Cubic AuMgCuZn from first principles

AuMgCuZn was derived from AuAgCuZn (F-43m) by replacing Ag by Mg.

The geometry is from r2SCAN (our DFT code, 500 eV cutoff) under symmetry constraints. Values from PBEsol (our DFT code) follow a separate relaxation.

Computing times, on virtual CPUs of a shared AMD EPYC server
Method | k-points | One run
r2SCAN (our DFT code) | 11×11×11 | 35 s on 1 CPU
PBEsol (our DFT code) | 11×11×11 | 19 s on 1 CPU
SCAN+rVV10 (VASP) | 11×11×11 | not given
MS2 (GPAW) | 11×11×11 | not given
HSE06 (our DFT code) | 9×9×9 | 47 s on 4 CPUs
HSEsol (our DFT code) | 9×9×9 | 45 s on 4 CPUs
One run is the wall time to compute the 4-atom cell from scratch, at fixed geometry with those k-points, plus any analysis of its bands, orbitals and charges, which differs between methods.

A machine-learned potential finds that this structure, once disturbed, distorts and gains at least 42 meV per atom. The plasma energy is the unscreened one, from the bands' slopes on the Fermi surface, which was sampled on a fine grid of its own, and not on the k-mesh. It is not the plasmon's energy, which is shifted by transitions between bands. Among metals that have been measured, Drude fits to optical data mostly come within 10% of such values for simple and noble metals. They are up to about 40% lower for transition metals and their compounds, and lower still for strongly correlated ones. Spin-orbit coupling can matter with Au: in tests on metals with 5d elements, it lowered the plasma energy by 5% typically and 17% at most. The product ρλ of resistivity and mean free path follows from the Fermi surface alone, which was sampled on a fine grid of its own, and not on the k-mesh. It assumes one mean free path λ for all electrons, and gives neither ρ nor λ by itself. The smaller it is, the less resistivity a thin film's or wire's surfaces add. As a guide to real films it is rough: among metals that have been measured, fits to resistivity against thickness match it for some, and are larger for most, at times tenfold. Spin-orbit coupling can matter with Au: in tests on W and Pt, it raised ρλ by 10 to 25%.

The crystal is cubic (F-43m). Its primitive cell in POSCAR format:
AuMgCuZn
1.0
0 3.1072 3.1072
3.1072 0 3.1072
3.1072 3.1072 0
Cu Zn Mg Au
1 1 1 1
Direct
0 0 0
0.5 0.5 0.5
0.75 0.75 0.75
0.25 0.25 0.25

At 0 K, PBEsol finds almost no stiffness against one strain.

Property | Method and value
Formation energy (eV/atom) | r2SCAN gives −0.222, PBEsol gives −0.229
Volume per atom (Å³) | r2SCAN gives 15.00, PBEsol gives 14.81
Drude plasma energy (mean over directions), in eV | r2SCAN gives 8.77, PBEsol gives 8.62
Resistivity times mean free path, ρλ (mean over directions), in 10⁻¹⁶ Ω m² | r2SCAN gives 8.53, PBEsol gives 8.45

It has no band gap in r2SCAN. It has none in HSE06 or HSEsol either.